Relaxed structures: YZr3

In YZr3, every Y atom was replaced by Sc, La or Lu. Each began in the structure of YZr3, and the atoms and the lattice relaxed within its symmetry.

YZr3 (Pmm2), relaxed in PBEsol (our DFT code):
{"group": "Pmm2", "cell": {"a": 3.265, "b": 5.178, "c": 5.705}, "sites": [["Y", "1a", 0, 0, 0.0002], ["Zr", "1b", 0, 0.5, 0.3377], ["Zr", "1c", 0.5, 0, 0.4991], ["Zr", "1d", 0.5, 0.5, 0.8113]]}

YZr3 (Pmm2), relaxed in r2SCAN+D3(BJ) (our DFT code):
{"group": "Pmm2", "cell": {"a": 3.31, "b": 5.194, "c": 5.785}, "sites": [["Y", "1a", 0, 0, 0.9997], ["Zr", "1b", 0, 0.5, 0.338], ["Zr", "1c", 0.5, 0, 0.4988], ["Zr", "1d", 0.5, 0.5, 0.8118]]}

YZr3 (Pmm2), relaxed in rMS-RPBEl (VASP):
{"group": "Pmm2", "cell": {"a": 3.33, "b": 5.238, "c": 5.822}, "sites": [["Y", "1a", 0, 0, 0.9998], ["Zr", "1b", 0, 0.5, 0.3395], ["Zr", "1c", 0.5, 0, 0.4989], ["Zr", "1d", 0.5, 0.5, 0.8101]]}

YZr3 (Pmm2), relaxed in rev-vdW-DF2 (CP2K):
{"group": "Pmm2", "cell": {"a": 3.289, "b": 5.218, "c": 5.752}, "sites": [["Y", "1a", 0, 0, 0.0004], ["Zr", "1b", 0, 0.5, 0.3382], ["Zr", "1c", 0.5, 0, 0.499], ["Zr", "1d", 0.5, 0.5, 0.8106]]}

ScZr3 (Pmm2), relaxed in PBEsol (our DFT code):
{"group": "Pmm2", "cell": {"a": 3.2, "b": 5.067, "c": 5.565}, "sites": [["Sc", "1a", 0, 0, 0.9986], ["Zr", "1b", 0, 0.5, 0.3287], ["Zr", "1c", 0.5, 0, 0.4951], ["Zr", "1d", 0.5, 0.5, 0.826]]}

ScZr3 (Pmm2), relaxed in r2SCAN+D3(BJ) (our DFT code):
{"group": "Pmm2", "cell": {"a": 3.24, "b": 5.084, "c": 5.629}, "sites": [["Sc", "1a", 0, 0, 0.9987], ["Zr", "1b", 0, 0.5, 0.3285], ["Zr", "1c", 0.5, 0, 0.4947], ["Zr", "1d", 0.5, 0.5, 0.8265]]}

ScZr3 (Pmm2), relaxed in rMS-RPBEl (VASP):
{"group": "Pmm2", "cell": {"a": 3.258, "b": 5.135, "c": 5.677}, "sites": [["Sc", "1a", 0, 0, 0], ["Zr", "1b", 0, 0.5, 0.3291], ["Zr", "1c", 0.5, 0, 0.4953], ["Zr", "1d", 0.5, 0.5, 0.8239]]}

ScZr3 (Pmm2), relaxed in rev-vdW-DF2 (CP2K):
{"group": "Pmm2", "cell": {"a": 3.22, "b": 5.102, "c": 5.6}, "sites": [["Sc", "1a", 0, 0, 0.9986], ["Zr", "1b", 0, 0.5, 0.3284], ["Zr", "1c", 0.5, 0, 0.4952], ["Zr", "1d", 0.5, 0.5, 0.8261]]}

LaZr3 (Pmm2), relaxed in PBEsol (our DFT code):
{"group": "Pmm2", "cell": {"a": 3.168, "b": 5.313, "c": 5.838}, "sites": [["La", "1a", 0, 0, 0.0245], ["Zr", "1b", 0, 0.5, 0.3243], ["Zr", "1c", 0.5, 0, 0.521], ["Zr", "1d", 0.5, 0.5, 0.7786]]}

LaZr3 (Pmm2), relaxed in r2SCAN+D3(BJ) (our DFT code):
{"group": "Pmm2", "cell": {"a": 3.22, "b": 5.328, "c": 5.936}, "sites": [["La", "1a", 0, 0, 0.0206], ["Zr", "1b", 0, 0.5, 0.3303], ["Zr", "1c", 0.5, 0, 0.5168], ["Zr", "1d", 0.5, 0.5, 0.7807]]}

LaZr3 (Pmm2), relaxed in rMS-RPBEl (VASP):
{"group": "Pmm2", "cell": {"a": 3.259, "b": 5.358, "c": 5.939}, "sites": [["La", "1a", 0, 0, 0.0126], ["Zr", "1b", 0, 0.5, 0.337], ["Zr", "1c", 0.5, 0, 0.5115], ["Zr", "1d", 0.5, 0.5, 0.7872]]}

LaZr3 (Pmm2), relaxed in rev-vdW-DF2 (CP2K):
{"group": "Pmm2", "cell": {"a": 3.218, "b": 5.354, "c": 5.975}, "sites": [["La", "1a", 0, 0, 0.0229], ["Zr", "1b", 0, 0.5, 0.3318], ["Zr", "1c", 0.5, 0, 0.52], ["Zr", "1d", 0.5, 0.5, 0.7736]]}

LuZr3 (Pmm2), relaxed in PBEsol (our DFT code):
{"group": "Pmm2", "cell": {"a": 3.241, "b": 5.124, "c": 5.64}, "sites": [["Lu", "1a", 0, 0, 0.9986], ["Zr", "1b", 0, 0.5, 0.3339], ["Zr", "1c", 0.5, 0, 0.4966], ["Zr", "1d", 0.5, 0.5, 0.8192]]}

LuZr3 (Pmm2), relaxed in r2SCAN+D3(BJ) (our DFT code):
{"group": "Pmm2", "cell": {"a": 3.28, "b": 5.142, "c": 5.707}, "sites": [["Lu", "1a", 0, 0, 0.9985], ["Zr", "1b", 0, 0.5, 0.3337], ["Zr", "1c", 0.5, 0, 0.4963], ["Zr", "1d", 0.5, 0.5, 0.8198]]}

LuZr3 (Pmm2), relaxed in rMS-RPBEl (VASP):
{"group": "Pmm2", "cell": {"a": 3.3, "b": 5.199, "c": 5.725}, "sites": [["Lu", "1a", 0, 0, 0.9971], ["Zr", "1b", 0, 0.5, 0.3356], ["Zr", "1c", 0.5, 0, 0.4959], ["Zr", "1d", 0.5, 0.5, 0.8197]]}

ScZr3 (Pmm2), held on the lattice of YZr3, relaxed in r2SCAN (our DFT code):
{"group": "Pmm2", "cell": {"a": 3.331, "b": 5.224, "c": 5.825}, "sites": [["Sc", "1a", 0, 0, 0], ["Zr", "1b", 0, 0.5, 0.3295], ["Zr", "1c", 0.5, 0, 0.495], ["Zr", "1d", 0.5, 0.5, 0.8237]]}

ScZr3 (Pmm2), held on the lattice of YZr3, relaxed in PBEsol (our DFT code):
{"group": "Pmm2", "cell": {"a": 3.265, "b": 5.178, "c": 5.705}, "sites": [["Sc", "1a", 0, 0, 0.9994], ["Zr", "1b", 0, 0.5, 0.3298], ["Zr", "1c", 0.5, 0, 0.4952], ["Zr", "1d", 0.5, 0.5, 0.8239]]}

ScZr3 (Pmm2), held on the lattice of YZr3, relaxed in r2SCAN+D3(BJ) (our DFT code):
{"group": "Pmm2", "cell": {"a": 3.31, "b": 5.194, "c": 5.785}, "sites": [["Sc", "1a", 0, 0, 0.9998], ["Zr", "1b", 0, 0.5, 0.3291], ["Zr", "1c", 0.5, 0, 0.4951], ["Zr", "1d", 0.5, 0.5, 0.8243]]}

ScZr3 (Pmm2), held on the lattice of YZr3, relaxed in rMS-RPBEl (VASP):
{"group": "Pmm2", "cell": {"a": 3.33, "b": 5.238, "c": 5.822}, "sites": [["Sc", "1a", 0, 0, 0.9997], ["Zr", "1b", 0, 0.5, 0.3309], ["Zr", "1c", 0.5, 0, 0.4954], ["Zr", "1d", 0.5, 0.5, 0.8223]]}

ScZr3 (Pmm2), held on the lattice of YZr3, relaxed in rev-vdW-DF2 (CP2K):
{"group": "Pmm2", "cell": {"a": 3.289, "b": 5.217, "c": 5.753}, "sites": [["Sc", "1a", 0, 0, 0.9995], ["Zr", "1b", 0, 0.5, 0.3297], ["Zr", "1c", 0.5, 0, 0.4953], ["Zr", "1d", 0.5, 0.5, 0.8238]]}
